Cubic Nb6MoPt from first principles

This crystal was derived from Nb6VPt (Pm-3) by replacing V by Mo.

How was it computed?
r2SCAN: meta-GGA DFT (our DFT code), gave the structure
HSE06: hybrid DFT (our DFT code), relaxed for itself

Computing times, on virtual CPUs of a shared AMD EPYC server
Method | k-points | One run
r2SCAN (our DFT code) | 8×8×8 | 38 s on 1 CPU
LAK (VASP) | 8×8×8 | not given
HSE06 (our DFT code) | 7×7×7 | 60 s on 8 CPUs
One run is the wall time to compute the 8-atom cell from scratch, at fixed geometry with those k-points, plus any analysis of its bands, orbitals and charges, which differs between methods.

The resistivity is only the part that phonons cause in a perfect, ordered crystal, by the Boltzmann equation with harmonic phonons and no thermal expansion. In tests, half of 74 compounds measured 1.1 to 2 times r2SCAN's value, or 1.2 to 2.1 times PBEsol's, in part from their defects. A quarter measured more, carbides often several times as much, and a few about a third less than was computed. Spin-orbit coupling is left out, and can matter with Pt: in tests with Ta, W, Re, Ir and Pt, leaving it out put the resistivity 4 to 36% low. With a mean free path under about 3 nm a real metal's resistivity begins to saturate. That is left out, and may be why PBEsol puts titanium's and vanadium's about 25% high. Vanadium's is 60% high in r2SCAN, which makes its coupling too strong. HSE06 tends to make a metal's bands too wide and its moments too large, so a GGA is often nearer to measurement.

What does the calculation predict?
Property | r2SCAN | HSE06
Formation energy (eV/atom) | −0.244 | −0.272
Volume per atom (Å³) | 17.48 | 17.27
Resistivity from phonons at 300 K (mean over directions), in μΩ cm | 50.3 | n/a

It has no band gap in r2SCAN, and the states at the Fermi level are mainly Nb d. It has none in HSE06 either.

What is known of its stability?
At 0 K, r2SCAN finds no imaginary vibration in a supercell of 64 atoms.

Where are the atoms?
The crystal is cubic (Pm-3). Its primitive cell in POSCAR format:
Nb6MoPt
1.0
5.1905 0 0
0 5.1905 0
0 0 5.1905
Mo Nb Pt
1 6 1
Direct
0 0 0
0.2481 0 0.5
0.7519 0 0.5
0.5 0.2481 0
0.5 0.7519 0
0 0.5 0.2481
0 0.5 0.7519
0.5 0.5 0.5